Relaxed structures: PbCO2Cl

In PbCO2Cl, every Pb atom was replaced by Si, Ge or Sn. Each began in the structure of PbCO2Cl, and the atoms and the lattice relaxed within its symmetry.

PbCO2Cl (C2/m), relaxed in r2SCAN+rVV10:
{"group": "C2/m", "cell": {"a": 5.884, "b": 5.845, "c": 9.385, "beta": 95.65}, "sites": [["C", "4g", 0, 0.3674, 0], ["Cl", "4i", 0.2291, 0.5, 0.3843], ["O", "8j", 0.0591, 0.2687, 0.8907], ["Pb", "4i", 0.2221, 0, 0.2765]]}

SiCO2Cl (C2/m), relaxed in PBEsol:
{"group": "C2/m", "cell": {"a": 6.343, "b": 6.938, "c": 9.493, "beta": 96.35}, "sites": [["C", "4g", 0, 0.3931, 0], ["Cl", "4i", 0.209, 0.5, 0.3635], ["O", "8j", 0.0334, 0.3139, 0.8844], ["Si", "4i", 0.0999, 0.5, 0.7459]]}

SiCO2Cl (C2/m), relaxed in r2SCAN+rVV10:
{"group": "C2/m", "cell": {"a": 5.94, "b": 6.489, "c": 9.375, "beta": 98.18}, "sites": [["C", "4g", 0, 0.3857, 0], ["Cl", "4i", 0.2316, 0.5, 0.3674], ["O", "8j", 0.0389, 0.3016, 0.8849], ["Si", "4i", 0.1054, 0.5, 0.7437]]}

GeCO2Cl (C2/m), relaxed in r2SCAN:
{"group": "C2/m", "cell": {"a": 6.066, "b": 6.267, "c": 9.554, "beta": 95.92}, "sites": [["C", "4g", 0, 0.3786, 0], ["Cl", "4i", 0.2231, 0.5, 0.3669], ["Ge", "4i", 0.1315, 0.5, 0.7363], ["O", "8j", 0.0495, 0.2882, 0.8903]]}

GeCO2Cl (C2/m), relaxed in PBEsol:
{"group": "C2/m", "cell": {"a": 6.079, "b": 6.035, "c": 9.395, "beta": 95.21}, "sites": [["C", "4g", 0, 0.3741, 0], ["Cl", "4i", 0.2216, 0.5, 0.3728], ["Ge", "4i", 0.1357, 0.5, 0.7303], ["O", "8j", 0.049, 0.2794, 0.8876]]}

GeCO2Cl (C2/m), relaxed in r2SCAN+rVV10:
{"group": "C2/m", "cell": {"a": 5.883, "b": 6.003, "c": 9.41, "beta": 95.99}, "sites": [["C", "4g", 0, 0.3735, 0], ["Cl", "4i", 0.2314, 0.5, 0.3722], ["Ge", "4i", 0.139, 0.5, 0.7322], ["O", "8j", 0.0509, 0.279, 0.8887]]}

SnCO2Cl (C2/m), unstable to distortion according to a learned potential, relaxed in PBEsol:
{"group": "C2/m", "cell": {"a": 5.961, "b": 5.974, "c": 9.587, "beta": 94.35}, "sites": [["C", "4g", 0, 0.3716, 0], ["Cl", "4i", 0.223, 0.5, 0.3758], ["O", "8j", 0.0575, 0.2742, 0.8917], ["Sn", "4i", 0.1955, 0.5, 0.7241]]}

SnCO2Cl (C2/m), unstable to distortion according to a learned potential, relaxed in r2SCAN+rVV10:
{"group": "C2/m", "cell": {"a": 5.925, "b": 5.99, "c": 9.626, "beta": 94.69}, "sites": [["C", "4g", 0, 0.3718, 0], ["Cl", "4i", 0.2248, 0.5, 0.3737], ["O", "8j", 0.0592, 0.2754, 0.893], ["Sn", "4i", 0.1946, 0.5, 0.7265]]}

GeCO2Cl (C2/m), held on the lattice of PbCO2Cl, relaxed in r2SCAN:
{"group": "C2/m", "cell": {"a": 5.933, "b": 5.901, "c": 9.473, "beta": 95.62}, "sites": [["C", "4g", 0, 0.3714, 0], ["Cl", "4i", 0.2281, 0.5, 0.3714], ["Ge", "4i", 0.1378, 0.5, 0.7332], ["O", "8j", 0.0498, 0.2755, 0.8891]]}

GeCO2Cl (C2/m), held on the lattice of PbCO2Cl, relaxed in PBEsol:
{"group": "C2/m", "cell": {"a": 5.878, "b": 5.865, "c": 9.371, "beta": 95.65}, "sites": [["C", "4g", 0, 0.3708, 0], ["Cl", "4i", 0.2316, 0.5, 0.3757], ["Ge", "4i", 0.1415, 0.5, 0.7293], ["O", "8j", 0.0491, 0.2733, 0.8872]]}

GeCO2Cl (C2/m), held on the lattice of PbCO2Cl, relaxed in r2SCAN+rVV10:
{"group": "C2/m", "cell": {"a": 5.884, "b": 5.845, "c": 9.384, "beta": 95.66}, "sites": [["C", "4g", 0, 0.3702, 0], ["Cl", "4i", 0.23, 0.5, 0.3733], ["Ge", "4i", 0.1418, 0.5, 0.7312], ["O", "8j", 0.0514, 0.2732, 0.8883]]}
